Relaxed structures: CdHg2S3

One point defect at a time was put into CdHg2S3: S vacancy (3-fold site); Hg vacancy; Cu interstitial. The perfect cell has 24 atoms. Its lattice was held, and the atoms relaxed.

A neutral S vacancy (3-fold site) in CdHg2S3 (C2), 24-atom cell, relaxed in r2SCAN+D3(BJ):
23
Lattice="6.9298 4.2183 -0.3185 -6.9298 4.2183 0.3185 -0.4051 4.2183 9.627" pbc="T T T"
Cd -3.507 4.892 0.19
Cd 3.873 5.311 0.232
S -1.764 3.338 1.312
S 1.585 5.362 1.267
S -5.46 5.584 1.568
S -1.824 7.564 1.697
Hg 2.184 6.853 3.023
Hg -1.2 4.612 3.244
Hg -4.722 6.962 3.361
Hg -0.977 8.934 3.45
S 3.228 4.212 4.619
S -3.701 4.232 4.751
S -0.199 6.169 4.752
S -0.039 10.337 5.079
Hg 4.112 7.058 6.122
Hg 0.722 4.669 6.334
Hg -2.83 6.923 6.536
Hg 0.523 8.643 7.048
S -1.978 5.407 8.134
S -2.171 9.849 8.185
S -5.433 7.504 8.396
Cd -0.174 7.134 9.219
Cd -0.457 11.245 9.606

A neutral S vacancy (3-fold site) in CdHg2S3 (C2), 24-atom cell, relaxed in rVV10:
23
Lattice="7.0554 4.2937 -0.2898 -7.0554 4.2937 0.2898 -0.3679 4.2937 9.7276" pbc="T T T"
Cd -3.563 4.985 0.16
Cd 3.928 5.377 0.239
S -1.809 3.391 1.32
S 1.618 5.451 1.304
S -5.55 5.672 1.558
S -1.865 7.681 1.696
Hg 2.225 6.99 3.086
Hg -1.227 4.706 3.28
Hg -4.823 7.089 3.399
Hg -0.996 9.108 3.462
S 3.311 4.314 4.683
S -3.773 4.325 4.825
S -0.2 6.304 4.81
S -0.012 10.548 5.096
Hg 4.235 7.174 6.214
Hg 0.763 4.766 6.404
Hg -2.84 7.064 6.588
Hg 0.642 8.779 7.11
S -1.968 5.505 8.205
S -2.132 9.987 8.249
S -5.49 7.631 8.451
Cd -0.14 7.245 9.334
Cd -0.413 11.433 9.709

A neutral Hg vacancy in CdHg2S3 (C2), 24-atom cell, relaxed in r2SCAN+D3(BJ):
23
Lattice="6.9298 4.2183 -0.3185 -6.9298 4.2183 0.3185 -0.4051 4.2183 9.627" pbc="T T T"
Cd -0.085 2.459 0.054
Cd -3.491 5.006 0.175
Cd 3.972 5.312 0.503
S 1.519 5.006 0.598
S -1.974 3.368 1.555
S -1.76 7.422 1.654
S -5.397 5.322 1.778
Hg -4.649 6.895 3.376
Hg -0.963 8.843 3.404
Hg -1.355 4.649 3.472
S 6.624 6.369 4.54
S -0.252 6.292 4.802
S 3.017 8.485 4.763
S -3.675 8.39 4.925
Hg 4.008 6.906 6.173
Hg 0.805 4.833 6.314
Hg -2.744 6.764 6.445
Hg 1.115 9.289 6.392
S -2.095 9.612 8.109
S -2.038 5.319 8.246
S -5.417 7.604 8.342
S 1.342 8.004 8.519
Cd -0.55 11.25 9.359

A neutral Hg vacancy in CdHg2S3 (C2), 24-atom cell, relaxed in rVV10:
23
Lattice="7.0554 4.2937 -0.2898 -7.0554 4.2937 0.2898 -0.3679 4.2937 9.7276" pbc="T T T"
Cd -0.069 2.437 0.015
Cd -3.559 5.078 0.159
Cd 4.042 5.426 0.547
S 1.561 5.09 0.652
S -1.971 3.436 1.532
S -1.803 7.557 1.674
S -5.489 5.396 1.788
Hg -4.735 7.044 3.383
Hg -0.981 9.024 3.44
Hg -1.338 4.752 3.483
S 6.766 6.508 4.621
S 3.331 4.279 4.663
S -0.211 6.425 4.843
S 3.091 8.624 4.803
Hg 4.114 7.037 6.255
Hg 0.84 4.928 6.393
Hg -2.768 6.919 6.503
Hg 1.163 9.439 6.454
S -2.092 9.775 8.18
S -2.06 5.402 8.308
S -5.491 7.728 8.412
S 1.409 8.139 8.651
Cd -0.513 11.406 9.486

A neutral Cu interstitial in CdHg2S3 (C2), 24-atom cell, relaxed in r2SCAN+D3(BJ):
25
Lattice="6.9298 4.2183 -0.3185 -6.9298 4.2183 0.3185 -0.4051 4.2183 9.627" pbc="T T T"
Cd 3.49 4.622 -0.119
Cd -3.46 4.786 0.282
S 1.537 5.518 1.258
S -1.853 3.165 1.575
S -1.916 7.383 1.781
S -5.329 5.354 1.876
Hg -0.736 4.831 2.866
Hg 2.598 6.825 2.992
Hg -4.594 7.014 3.421
Hg -1.181 9.003 3.372
S 3.177 4.488 4.539
S 6.68 6.347 4.6
S -0.144 6.29 4.751
S 3.093 8.389 4.797
Cu -2.114 5.458 5.12
Hg 0.915 4.82 6.343
Hg 4.16 6.889 6.34
Hg 0.644 9.063 6.528
Hg -2.825 7.174 6.928
S 1.445 7.416 8.044
S -1.83 5.009 8.338
S -5.333 7.497 8.346
S -1.979 9.573 8.301
Cd -0.392 6.705 9.62
Cd -0.485 11.414 9.562

A neutral Cu interstitial in CdHg2S3 (C2), 24-atom cell, relaxed in rVV10:
25
Lattice="7.0554 4.2937 -0.2898 -7.0554 4.2937 0.2898 -0.3679 4.2937 9.7276" pbc="T T T"
Cd 3.559 4.682 -0.1
Cd -3.52 4.857 0.275
S 1.584 5.625 1.279
S -1.879 3.207 1.589
S -1.943 7.507 1.798
S -5.418 5.437 1.889
Hg -0.682 4.906 2.857
Hg 2.652 6.984 3.034
Hg -4.67 7.151 3.444
Hg -1.189 9.175 3.403
S 3.252 4.586 4.61
S 6.824 6.478 4.686
S -0.136 6.424 4.801
S 3.169 8.563 4.885
Cu -2.132 5.555 5.091
Hg 0.959 4.924 6.42
Hg 4.279 7.011 6.425
Hg 0.68 9.232 6.612
Hg -2.872 7.276 6.984
S 1.511 7.543 8.141
S -1.825 5.102 8.417
S -5.404 7.629 8.417
S -1.973 9.734 8.383
Cd -0.351 6.793 9.726
Cd -0.46 11.605 9.658
